Computed properties of Ge2Si3C7 (Amm2)

The starting structure is that of C (P6_3/mmc), with 1/4 of the C replaced by Si and 1/6 of the C replaced by Ge in one ordered arrangement.

How was it computed?
The geometry is from r2SCAN+rVV10 (VASP, 520 eV cutoff) under symmetry constraints. Values from optPBE-vdW (VASP) follow a separate relaxation.

Computing times, on virtual CPUs of a shared AMD EPYC server
Method | k-points | One run
r2SCAN+rVV10 (VASP) | 8×8×4 | 3.6 min on 4 CPUs
optPBE-vdW (VASP) | 8×8×4 | 2.6 min on 2 CPUs
r2SCAN (VASP) | 8×8×4 | 4.3 min on 2 CPUs
HSE06 (VASP) | 5×5×2 | 6.8 min on 16 CPUs
One run is the wall time to compute the 12-atom cell from scratch, at fixed geometry with those k-points, plus any analysis of its bands, orbitals and charges, which differs between methods.

A machine-learned potential finds that this structure, once disturbed, distorts and gains at least 186 meV per atom. The formation energy's elemental references include diamond-cubic C. optPBE-vdW is a nonlocal van der Waals functional whose exchange was fitted to molecular dimers.

What does the calculation predict?
Formation energy (eV/atom): r2SCAN+rVV10 gives 0.956, optPBE-vdW gives 0.907
Volume per atom (Å³): r2SCAN+rVV10 gives 13.50, optPBE-vdW gives 14.17

It has no band gap in r2SCAN+rVV10. The tight-binding model GFN1-xTB has no result, as it relaxes the crystal to another structure.

What is known of its stability?
In r2SCAN+rVV10 it is unstable against its elements.

Where are the atoms?
The crystal is orthorhombic (Amm2). Its primitive cell in POSCAR format:
Ge2Si3C7
1.0
0 2.9229 0
0 -1.4615 -8.2455
-6.7234 0 0
C Si Ge
7 3 2
Direct
0.9969 0.9938 0.5
0.8826 0.7651 0
0.4513 0.9026 0.5
0.348 0.696 0
0.3638 0.7276 0.5
0.5403 0.0807 0
0.0837 0.1673 0.5
0.9882 0.9765 0
0.2423 0.4846 0
0.8013 0.6027 0.5
0.6484 0.2968 0
0.6531 0.3063 0.5